Relaxed structures: CaCuSb

In CaCuSb, one Ca atom in 8 was replaced by Sr or Bi. All runs used one cell of 24 atoms, in which the atoms and the lattice relaxed.

CaCuSb (P63/mmc), relaxed in r2SCAN (our DFT code):
{"group": "P6_3/mmc", "cell": {"a": 4.432, "c": 8.239}, "sites": [["Ca", "2a", 0, 0, 0], ["Cu", "2c", "1/3", "2/3", 0.25], ["Sb", "2d", "1/3", "2/3", 0.75]]}

CaCuSb (P63/mmc), relaxed in LDA (VASP):
{"group": "P6_3/mmc", "cell": {"a": 4.364, "c": 7.914}, "sites": [["Ca", "2a", 0, 0, 0], ["Cu", "2c", "1/3", "2/3", 0.25], ["Sb", "2d", "1/3", "2/3", 0.75]]}

CaCuSb (P63/mmc), relaxed in HSE06 (our DFT code):
{"group": "P6_3/mmc", "cell": {"a": 4.469, "c": 8.2}, "sites": [["Ca", "2a", 0, 0, 0], ["Cu", "2d", "1/3", "2/3", 0.75], ["Sb", "2c", "1/3", "2/3", 0.25]]}

CaCuSb (P63/mmc), relaxed in HISS (our DFT code):
{"group": "P6_3/mmc", "cell": {"a": 4.462, "c": 8.23}, "sites": [["Ca", "2a", 0, 0, 0], ["Cu", "2d", "1/3", "2/3", 0.75], ["Sb", "2c", "1/3", "2/3", 0.25]]}

Sr substituting for Ca in CaCuSb (P63/mmc), 1 in 8, relaxed in r2SCAN (our DFT code):
{"group": "P-3m1", "cell": {"a": 8.884, "c": 8.328}, "sites": [["Ca", "1b", 0, 0, 0.5], ["Ca", "3e", 0, 0.5, 0], ["Ca", "3f", 0, 0.5, 0.5], ["Cu", "2d", "1/3", "2/3", 0.7456], ["Cu", "6i", 0.1671, 0.3342, 0.2562], ["Sb", "2d", "1/3", "2/3", 0.2479], ["Sb", "6i", 0.1677, 0.3355, 0.7453], ["Sr", "1a", 0, 0, 0]]}

Sr substituting for Ca in CaCuSb (P63/mmc), 1 in 8, relaxed in PBEsol (our DFT code):
{"group": "P-3m1", "cell": {"a": 8.822, "c": 8.143}, "sites": [["Ca", "1b", 0, 0, 0.5], ["Ca", "3e", 0, 0.5, 0], ["Ca", "3f", 0, 0.5, 0.5], ["Cu", "2d", "1/3", "2/3", 0.2538], ["Cu", "6i", 0.1671, 0.3341, 0.7426], ["Sb", "2d", "1/3", "2/3", 0.7523], ["Sb", "6i", 0.1677, 0.3354, 0.255], ["Sr", "1a", 0, 0, 0]]}

Sr substituting for Ca in CaCuSb (P63/mmc), 1 in 8, relaxed in HSE06 (our DFT code):
{"group": "P-3m1", "cell": {"a": 8.959, "c": 8.284}, "sites": [["Ca", "1b", 0, 0, 0.5], ["Ca", "3e", 0, 0.5, 0], ["Ca", "3f", 0, 0.5, 0.5], ["Cu", "2d", "1/3", "2/3", 0.2547], ["Cu", "6i", 0.1671, 0.3342, 0.7435], ["Sb", "2d", "1/3", "2/3", 0.752], ["Sb", "6i", 0.1677, 0.3354, 0.2546], ["Sr", "1a", 0, 0, 0]]}

Sr substituting for Ca in CaCuSb (P63/mmc), 1 in 8, relaxed in HISS (our DFT code):
{"group": "P-3m1", "cell": {"a": 8.945, "c": 8.31}, "sites": [["Ca", "1b", 0, 0, 0.5], ["Ca", "3e", 0, 0.5, 0], ["Ca", "3f", 0, 0.5, 0.5], ["Cu", "2d", "1/3", "2/3", 0.745], ["Cu", "6i", 0.1671, 0.3341, 0.256], ["Sb", "2d", "1/3", "2/3", 0.2482], ["Sb", "6i", 0.1676, 0.3353, 0.7457], ["Sr", "1a", 0, 0, 0]]}

Sr substituting for Ca in CaCuSb (P63/mmc), 1 in 8, relaxed in LDA (SIESTA):
{"group": "P-3m1", "cell": {"a": 8.78, "c": 7.954}, "sites": [["Ca", "1b", 0, 0, 0.5], ["Ca", "3e", 0, 0.5, 0], ["Ca", "3f", 0, 0.5, 0.5], ["Cu", "2d", "1/3", "2/3", 0.253], ["Cu", "6i", 0.1671, 0.3342, 0.7411], ["Sb", "2d", "1/3", "2/3", 0.7532], ["Sb", "6i", 0.1677, 0.3353, 0.2552], ["Sr", "1a", 0, 0, 0]]}

Bi substituting for Ca in CaCuSb (P63/mmc), 1 in 8, relaxed in r2SCAN (our DFT code):
{"group": "P-3m1", "cell": {"a": 8.83, "c": 8.38}, "sites": [["Bi", "1a", 0, 0, 0], ["Ca", "1b", 0, 0, 0.5], ["Ca", "3e", 0, 0.5, 0], ["Ca", "3f", 0, 0.5, 0.5], ["Cu", "2d", "1/3", "2/3", 0.7443], ["Cu", "6i", 0.1657, 0.3313, 0.246], ["Sb", "2d", "1/3", "2/3", 0.2412], ["Sb", "6i", 0.1679, 0.3357, 0.7432]]}

Bi substituting for Ca in CaCuSb (P63/mmc), 1 in 8, relaxed in PBEsol (our DFT code):
{"group": "P-3m1", "cell": {"a": 8.774, "c": 8.189}, "sites": [["Bi", "1a", 0, 0, 0], ["Ca", "1b", 0, 0, 0.5], ["Ca", "3e", 0, 0.5, 0], ["Ca", "3f", 0, 0.5, 0.5], ["Cu", "2d", "1/3", "2/3", 0.2526], ["Cu", "6i", 0.1658, 0.3315, 0.7532], ["Sb", "2d", "1/3", "2/3", 0.7587], ["Sb", "6i", 0.1678, 0.3355, 0.2576]]}

Bi substituting for Ca in CaCuSb (P63/mmc), 1 in 8, relaxed in LDA (VASP):
{"group": "P-3m1", "cell": {"a": 8.698, "c": 8.06}, "sites": [["Bi", "1a", 0, 0, 0], ["Ca", "1b", 0, 0, 0.5], ["Ca", "3e", 0, 0.5, 0], ["Ca", "3f", 0, 0.5, 0.5], ["Cu", "2d", "1/3", "2/3", 0.2505], ["Cu", "6i", 0.1659, 0.3318, 0.7513], ["Sb", "2d", "1/3", "2/3", 0.7591], ["Sb", "6i", 0.1678, 0.3357, 0.2588]]}

Bi substituting for Ca in CaCuSb (P63/mmc), 1 in 8, relaxed in HSE06 (our DFT code):
{"group": "P-3m1", "cell": {"a": 8.922, "c": 8.279}, "sites": [["Bi", "1a", 0, 0, 0], ["Ca", "1b", 0, 0, 0.5], ["Ca", "3e", 0, 0.5, 0], ["Ca", "3f", 0, 0.5, 0.5], ["Cu", "2d", "1/3", "2/3", 0.747], ["Cu", "6i", 0.1661, 0.3322, 0.2474], ["Sb", "2d", "1/3", "2/3", 0.2434], ["Sb", "6i", 0.1673, 0.3346, 0.7463]]}

Bi substituting for Ca in CaCuSb (P63/mmc), 1 in 8, relaxed in HISS (our DFT code):
{"group": "P-3m1", "cell": {"a": 8.907, "c": 8.305}, "sites": [["Bi", "1a", 0, 0, 0], ["Ca", "1b", 0, 0, 0.5], ["Ca", "3e", 0, 0.5, 0], ["Ca", "3f", 0, 0.5, 0.5], ["Cu", "2d", "1/3", "2/3", 0.2519], ["Cu", "6i", 0.1662, 0.3324, 0.7525], ["Sb", "2d", "1/3", "2/3", 0.7565], ["Sb", "6i", 0.1672, 0.3343, 0.2532]]}
